Relaxed structures: HfZr2CN2

Shear strain was applied to HfZr2CN2 between [001] and [100]. The strain is the decrease of the right angle between them, in hundredths of a radian. Indices refer to the conventional cell of the ordered crystal (Imm2). Only the atoms relaxed in the strained cells.

HfZr2CN2 (Imm2), +1.8% shear strain between [001] and [100], relaxed in PBE (VASP):
{"group": "Cm", "cell": {"a": 10.282, "b": 4.607, "c": 3.264, "beta": 107.47}, "sites": [["C", "2a", 0.1698, 0.5, 0.6702], ["Hf", "2a", 0.331, 0.5, 0.3281], ["N", "2a", 0.3329, 0, 0.3331], ["N", "2a", 0.4971, 0.5, 0.9966], ["Zr", "2a", 0.0025, 0.5, 0.0052], ["Zr", "2a", 0.1668, 0, 0.6669]]}

HfZr2CN2 (Imm2), +3.6% shear strain between [001] and [100], relaxed in PBE (VASP):
{"group": "Cm", "cell": {"a": 10.227, "b": 4.607, "c": 3.264, "beta": 106.54}, "sites": [["C", "2a", 0.1698, 0.5, 0.6707], ["Hf", "2a", 0.3308, 0.5, 0.325], ["N", "2a", 0.3328, 0, 0.333], ["N", "2a", 0.4972, 0.5, 0.9963], ["Zr", "2a", 0.0027, 0.5, 0.0078], ["Zr", "2a", 0.1668, 0, 0.6671]]}

HfZr2CN2 (Imm2), +5.4% shear strain between [001] and [100], relaxed in PBE (VASP):
{"group": "Cm", "cell": {"a": 10.173, "b": 4.607, "c": 3.265, "beta": 105.6}, "sites": [["C", "2a", 0.1699, 0.5, 0.6712], ["Hf", "2a", 0.3305, 0.5, 0.3217], ["N", "2a", 0.3326, 0, 0.3326], ["N", "2a", 0.4973, 0.5, 0.9965], ["Zr", "2a", 0.0029, 0.5, 0.0108], ["Zr", "2a", 0.1668, 0, 0.6673]]}
